Relaxed structures: Sn2GeSiO8

Biaxial strain was applied to Sn2GeSiO8 in the (001) plane. Positive strain is tensile. Indices refer to the conventional cell of the ordered crystal (P2/m). The atoms and the rest of the lattice relaxed, so that the only stress is the imposed one.

Sn2GeSiO8 (P2/m), +1.5% biaxial strain in the (001) plane, relaxed in PBEsol (VASP):
{"group": "P2/m", "cell": {"a": 4.613, "b": 3.054, "c": 8.95, "beta": 91.46}, "sites": [["Ge", "1c", 0, 0, 0.5], ["O", "2m", 0.2803, 0, 0.136], ["O", "2m", 0.3016, 0, 0.6466], ["O", "2n", 0.1725, 0.5, 0.9107], ["O", "2n", 0.1772, 0.5, 0.4038], ["Si", "1a", 0, 0, 0], ["Sn", "2n", 0.497, 0.5, 0.2432]]}

Sn2GeSiO8 (P2/m), +3% biaxial strain in the (001) plane, relaxed in PBEsol (VASP):
{"group": "P2/m", "cell": {"a": 4.681, "b": 3.099, "c": 8.8, "beta": 91.65}, "sites": [["Ge", "1c", 0, 0, 0.5], ["O", "2m", 0.2821, 0, 0.1352], ["O", "2m", 0.3046, 0, 0.6455], ["O", "2n", 0.1697, 0.5, 0.9089], ["O", "2n", 0.1739, 0.5, 0.4022], ["Si", "1a", 0, 0, 0], ["Sn", "2n", 0.4969, 0.5, 0.2433]]}

Sn2GeSiO8 (P2/m), +4.5% biaxial strain in the (001) plane, relaxed in PBEsol (VASP):
{"group": "P2/m", "cell": {"a": 4.749, "b": 3.144, "c": 8.658, "beta": 91.84}, "sites": [["Ge", "1c", 0, 0, 0.5], ["O", "2m", 0.2821, 0, 0.1355], ["O", "2m", 0.3053, 0, 0.6455], ["O", "2n", 0.1688, 0.5, 0.908], ["O", "2n", 0.1734, 0.5, 0.402], ["Si", "1a", 0, 0, 0], ["Sn", "2n", 0.4967, 0.5, 0.2434]]}

Sn2GeSiO8 (P2/m), +4.5% biaxial strain in the (001) plane, other dimensions held, relaxed in PBEsol (VASP):
{"group": "P2/m", "cell": {"a": 4.749, "b": 3.144, "c": 9.106, "beta": 91.32}, "sites": [["Ge", "1c", 0, 0, 0.5], ["O", "2m", 0.2788, 0, 0.1367], ["O", "2m", 0.304, 0, 0.6489], ["O", "2n", 0.1725, 0.5, 0.9117], ["O", "2n", 0.1759, 0.5, 0.4049], ["Si", "1a", 0, 0, 0], ["Sn", "2n", 0.4964, 0.5, 0.2426]]}
